Relaxed structures: BiSbS2I2

Sheets with different numbers of (010) layers were taken from layered BiSbS2I2, stacked as in the bulk. Indices refer to the conventional cell of the ordered crystal (Pmn21). Each sheet stands free in vacuum, and its atoms and in-plane lattice relaxed.

A sheet of BiSbS2I2 (Pmn21), 1 layer, relaxed in PBE+D3(BJ):
12
Lattice="10.3238 0 0 0 4.1001 0 0 0 19.8329" pbc="T T F"
S 5.587 2.05 6.469
Sb 3.947 0 6.892
I 8.494 0 7.623
I 1.701 2.05 7.926
Bi 6.579 2.05 8.956
S 4.663 0 9.228
S 9.825 2.05 10.605
Bi 1.417 0 10.877
I 6.863 0 11.907
I 3.332 2.05 12.21
Sb 9.109 2.05 12.941
S 0.425 0 13.364

A sheet of BiSbS2I2 (Pmn21), 2 layers, relaxed in PBE+D3(BJ):
24
Lattice="10.2613 0 0 0 4.0999 0 0 0 28.2729" pbc="T T F"
S 5.605 2.05 6.478
Sb 3.963 0 6.894
I 8.5 0 7.642
I 1.713 2.05 7.905
Bi 6.58 2.05 8.971
S 4.667 0 9.234
S 9.68 2.05 10.65
Bi 1.275 0 10.828
I 6.834 0 11.939
I 3.308 2.05 12.126
Sb 9.014 2.05 13.054
S 0.431 0 13.341
S 5.561 2.05 14.932
Sb 3.883 0 15.219
I 8.438 0 16.146
I 1.703 2.05 16.333
Bi 6.405 2.05 17.444
S 4.549 0 17.623
S 9.797 2.05 19.039
Bi 1.449 0 19.302
I 6.843 0 20.368
I 3.369 2.05 20.631
Sb 9.094 2.05 21.379
S 0.474 0 21.795
